Relaxed structures: HfSe

Films of HfSe with (11-20) faces were cut to different thicknesses. Each has the bulk's composition, and bare surfaces. The in-plane lattice was held at the bulk's, and all atoms relaxed.

The (11-20) surface of HfSe (P-6m2), 3.5 Å film, relaxed in r2SCAN (VASP):
4
Lattice="3.601 0 0 0 6.0826 0 0 0 14.7384" pbc="T T F"
Se 1.801 4.815 6.036
Hf 0 0.253 7.369
Hf 0 3.295 7.369
Se 1.801 1.774 8.702

The (11-20) surface of HfSe (P-6m2), 3.5 Å film, relaxed in PBEsol (VASP):
4
Lattice="3.5915 0 0 0 6.0134 0 0 0 14.7384" pbc="T T F"
Se 1.796 4.761 6.019
Hf 0 0.25 7.369
Hf 0 3.257 7.369
Se 1.796 1.754 8.719

The (11-20) surface of HfSe (P-6m2), 5.2 Å film, relaxed in r2SCAN (VASP):
6
Lattice="3.601 0 0 0 6.0826 0 0 0 16.4767" pbc="T T F"
Se 1.801 5.112 6.211
Hf 0 3.232 6.827
Se 1.801 1.844 8.238
Hf 0 5.798 8.238
Hf 0 3.232 9.65
Se 1.801 5.112 10.266

The (11-20) surface of HfSe (P-6m2), 5.2 Å film, relaxed in PBEsol (VASP):
6
Lattice="3.5915 0 0 0 6.0134 0 0 0 16.4767" pbc="T T F"
Se 1.796 5.07 6.234
Hf 0 3.182 6.827
Se 1.796 1.825 8.238
Hf 0 5.725 8.238
Hf 0 3.182 9.65
Se 1.796 5.07 10.243

The (11-20) surface of HfSe (P-6m2), 7.0 Å film, relaxed in r2SCAN (VASP):
8
Lattice="3.601 0 0 0 6.0826 0 0 0 18.2151" pbc="T T F"
Se 1.801 5.072 6.202
Hf 0 3.259 6.913
Se 1.801 1.902 8.201
Hf 0 5.987 8.191
Hf 0 2.946 10.024
Se 1.801 4.943 10.014
Hf 0 0.218 11.302
Se 1.801 2.031 12.013

The (11-20) surface of HfSe (P-6m2), 7.0 Å film, relaxed in PBEsol (VASP):
8
Lattice="3.5915 0 0 0 6.0134 0 0 0 18.2151" pbc="T T F"
Se 1.796 5.039 6.247
Hf 0 3.203 6.9
Se 1.796 1.887 8.23
Hf 0 5.908 8.203
Hf 0 2.901 10.012
Se 1.796 4.893 9.985
Hf 0 0.196 11.315
Se 1.796 2.032 11.968

The (11-20) surface of HfSe (P-6m2), 8.7 Å film, relaxed in r2SCAN (VASP):
10
Lattice="3.601 0 0 0 6.0826 0 0 0 19.9534" pbc="T T F"
Se 1.801 5.128 6.202
Hf 0 3.288 6.865
Se 1.801 1.908 8.194
Hf 0 5.954 8.197
Hf 0 2.972 9.977
Se 1.801 5.024 9.977
Se 1.801 1.908 11.76
Hf 0 5.954 11.757
Hf 0 3.288 13.088
Se 1.801 5.128 13.751

The (11-20) surface of HfSe (P-6m2), 8.7 Å film, relaxed in PBEsol (VASP):
10
Lattice="3.5915 0 0 0 6.0134 0 0 0 19.9534" pbc="T T F"
Se 1.796 5.089 6.276
Hf 0 3.222 6.866
Se 1.796 1.892 8.223
Hf 0 5.889 8.224
Hf 0 2.942 9.977
Se 1.796 4.963 9.977
Se 1.796 1.892 11.73
Hf 0 5.889 11.73
Hf 0 3.222 13.087
Se 1.796 5.089 13.677
